Relaxed structures: In5As4Sb

Films of In5As4Sb with (100) faces were cut to different thicknesses. Each has the bulk's composition, and bare surfaces. Indices refer to the conventional cell of the ordered crystal (I-4m2). On the cubic axes of the simpler crystal in which As and Sb aren't told apart, (100) is of the type {110}. The in-plane lattice was held at the bulk's, and all atoms relaxed.

The (100) surface of In5As4Sb (I-4m2), 4.4 Å film, relaxed in PBEsol (VASP):
20
Lattice="4.3773 0 0 0 30.7705 0 0 0 15.1887" pbc="T T F"
Sb 2.189 15.134 5.899
As 2.189 27.515 6.219
As 2.189 2.748 6.26
As 2.189 9.078 6.288
As 2.189 21.286 6.393
In 0 13.989 7.173
In 0 26.441 7.232
In 0 7.981 7.261
In 0 1.764 7.365
In 0 20.224 7.403
In 2.189 4.839 7.786
In 2.189 17.149 7.823
In 2.189 23.367 7.928
In 2.189 11.056 7.957
In 2.189 29.374 8.015
As 0 5.901 8.796
As 0 18.133 8.928
As 0 24.463 8.901
As 0 12.13 8.97
Sb 0 30.519 9.289

The (100) surface of In5As4Sb (I-4m2), 6.6 Å film, relaxed in PBEsol (VASP):
30
Lattice="4.3773 0 0 0 30.7705 0 0 0 17.3773" pbc="T T F"
Sb 2.189 15.446 6.1
As 2.189 3.289 6.275
As 2.189 9.286 6.276
As 2.189 21.548 6.282
As 2.189 27.572 6.281
In 0 1.953 6.878
In 0 7.976 6.921
In 0 13.961 6.914
In 0 20.237 6.93
In 0 26.257 6.923
In 2.189 4.453 8.689
As 0 6.008 8.689
In 2.189 10.458 8.689
As 0 12.015 8.689
In 2.189 16.69 8.689
As 0 18.26 8.689
In 2.189 22.732 8.689
As 0 24.289 8.689
In 2.189 28.752 8.689
Sb 0 30.543 8.689
In 0 20.237 10.447
In 0 1.953 10.499
In 0 7.976 10.457
In 0 13.961 10.463
In 0 26.257 10.455
As 2.189 3.289 11.102
As 2.189 9.286 11.101
As 2.189 21.548 11.096
As 2.189 27.572 11.096
Sb 2.189 15.446 11.277

The (100) surface of In5As4Sb (I-4m2), 8.8 Å film, relaxed in PBEsol (VASP):
40
Lattice="4.3773 0 0 0 30.7705 0 0 0 19.566" pbc="T T F"
Sb 2.189 15.389 6.128
As 2.189 3.327 6.193
As 2.189 27.532 6.158
As 2.189 9.256 6.323
As 2.189 21.548 6.275
In 0 2.041 6.891
In 0 26.324 6.99
In 0 8.014 7.108
In 0 20.33 7.096
In 0 14.032 7.169
In 2.189 28.918 8.409
In 2.189 22.908 8.544
In 2.189 4.525 8.554
In 2.189 10.578 8.615
In 2.189 16.857 8.55
Sb 0 30.641 8.644
As 0 6.023 8.796
As 0 18.362 8.814
As 0 24.408 8.758
As 0 12.078 8.894
As 2.189 27.463 10.671
As 2.189 2.977 10.752
As 2.189 9.023 10.808
As 2.189 21.408 10.77
Sb 2.189 15.256 10.922
In 0 1.471 11.016
In 0 7.523 11.022
In 0 19.91 11.012
In 0 25.964 10.951
In 0 13.532 11.157
In 2.189 29.417 12.397
In 2.189 4.945 12.47
In 2.189 23.399 12.458
In 2.189 10.939 12.576
In 2.189 17.426 12.675
As 0 24.641 13.243
As 0 6.163 13.291
Sb 0 0.003 13.438
As 0 12.147 13.407
As 0 18.713 13.373
